Relaxed structures: ZnTlGaO4

One point defect at a time was put into ZnTlGaO4: O vacancy (next to 1 Ga); Tl-on-Ga antisite; Ga-on-Tl antisite. The perfect cell has 28 atoms. Its lattice was held, and the atoms relaxed.

A neutral O vacancy (next to 1 Ga) in ZnTlGaO4 (R3m), 28-atom cell, relaxed in PBE (VASP):
27
Lattice="-6.8665 0 0 3.4333 5.9466 0 -3.4333 1.9822 -8.7778" pbc="T T T"
Tl -6.871 1.982 -8.754
Tl -5.464 5.134 -8.417
O -5.131 2.884 -7.529
O -8.605 2.983 -7.533
O -3.349 5.971 -7.529
O -3.396 1.832 -5.628
Ga -5.128 2.901 -5.612
Ga -1.689 2.954 -5.62
O -5.159 4.958 -5.609
O -1.571 4.994 -5.628
Ga -3.362 5.96 -5.612
O -6.862 1.977 -5.49
Ga 0.065 5.906 -5.32
O -5.1 2.951 -3.655
O -1.761 2.996 -3.666
O -3.392 5.911 -3.655
O 0.065 5.906 -3.439
Zn -6.881 1.987 -3.108
Zn -5.053 4.897 -3.068
Zn -3.407 1.988 -3.035
Zn -1.711 4.926 -3.035
O -3.552 1.944 -1.095
O -0.169 2.077 -1.132
O 1.754 4.931 -1.088
O -1.745 5.073 -1.095
Tl -0.027 0.117 -0.048
Tl 1.6 2.934 -0.048

A neutral Tl-on-Ga antisite in ZnTlGaO4 (R3m), 28-atom cell, relaxed in PBE (VASP):
{"group": "R3m", "cell": {"a": 6.867, "c": 26.333}, "sites": [["Ga", "9b", 0.0006, 0.5003, 0.788], ["O", "3a", 0, 0, 0.1232], ["O", "3a", 0, 0, 0.2917], ["O", "3a", 0, 0, 0.7074], ["O", "3a", 0, 0, 0.8712], ["O", "9b", 0.0008, 0.5004, 0.2921], ["O", "9b", 0.0028, 0.5014, 0.7131], ["O", "9b", 0.0048, 0.5024, 0.8646], ["O", "9b", 0.0323, 0.5162, 0.1248], ["Tl", "3a", 0, 0, 0.0014], ["Tl", "3a", 0, 0, 0.7884], ["Tl", "9b", 0.0038, 0.5019, 0.0007], ["Zn", "3a", 0, 0, 0.2158], ["Zn", "9b", 0.008, 0.504, 0.2169]]}

A neutral Ga-on-Tl antisite in ZnTlGaO4 (R3m), 28-atom cell, relaxed in PBE (VASP):
{"group": "R3m", "cell": {"a": 6.867, "c": 26.333}, "sites": [["Ga", "3a", 0, 0, 0.0031], ["Ga", "3a", 0, 0, 0.7871], ["Ga", "9b", 0.0013, 0.5006, 0.7873], ["O", "3a", 0, 0, 0.1279], ["O", "3a", 0, 0, 0.2926], ["O", "3a", 0, 0, 0.712], ["O", "3a", 0, 0, 0.8616], ["O", "9b", 0.0027, 0.5014, 0.1199], ["O", "9b", 0.0323, 0.5162, 0.7119], ["O", "9b", 0.17, 0.3399, 0.1975], ["O", "9b", 0.1831, 0.3661, 0.6287], ["Tl", "9b", 0.0014, 0.5007, 0.0029], ["Zn", "3a", 0, 0, 0.2147], ["Zn", "9b", 0.1684, 0.3369, 0.5521]]}
